Er2Co17B3 (R-3m)

The starting structure is that of Gd2Fe17C3 (R-3m), with Gd replaced by Er, Fe replaced by Co, and C replaced by B.

VASP relaxed the atoms and the lattice in PBE, with PBE PAW potentials (B, Co, Er_3), a 520 eV cutoff, Gaussian smearing of 0.1 eV and 4×4×4 k-points along the computed cell's own vectors. The spins are collinear and spin–orbit coupling is left out, so no moment has an orbital part. An atom's moment is the part within a sphere round it, so the atoms' moments needn't add up to the cell's. In a test, such moments on V to Ni lay typically 0.2 to 0.4 μB from measured ordered moments.

Computing times, on virtual CPUs of a shared Intel Xeon server
Method | k-points | Work | Runs | Total CPU time
PBE (VASP) | 4×4×4 | 1 cell of 22 atoms, relaxed | 2 | 44 min
A total includes any relaxation, mostly from another method's geometry, and further runs for band edges, spin states, other properties or references, whose cells and meshes can differ.

The 4f electrons of Er are frozen in the core, as in Er³⁺, so no computed moment includes theirs. By Hund's rules the free ion has 9 μB, from spin and orbit together, and a crystal's field can lower that. The PBE formation energy is against the pure elements, each relaxed by the same method, and has no fitted corrections. In a test on known compounds, such values lay typically 0.05 eV per atom from measured enthalpies, and over 0.18 in one case of ten. It doesn't show whether the crystal is stable against other compounds.

The crystal is trigonal, R-3m (No. 166, hexagonal axes), with a = 8.563 Å, c = 12.251 Å. These and the sites are of the conventional cell, and the computed one has 22 atoms.

Element | Site | Position | Spin moment in PBE, without the 4f electrons of Er (μB)
B | 9e | 0, 1/2, 0 | −0.09
Co | 9d | 0, 1/2, 1/2 | 1.68
Co | 18f | 0, 0.2770, 0 | 1.21
Co | 18h | 0.5039, 0.0078, 0.1545 | 1.13
Co | 6c | 0, 0, 0.0960 | 1.66
Er | 6c | 0, 0, 0.3448 | −0.25

Net spin moment of the 22-atom cell, without the 4f electrons of Er: PBE gives 21.18 μB
Formation energy: PBE gives −0.084 eV/atom
Volume: PBE gives 11.79 Å³ per atom

In PBE the state given has parallel spins, and no gap or one of under 0.1 eV. Its spins started with sizes of 2.5 μB on Co. The crystal was relaxed from a start with parallel spins. No other order was tried, so the true one is left open. The relaxation kept the symmetry of the atoms and their starting spins. Any distortions of under 0.02 Å were then averaged out.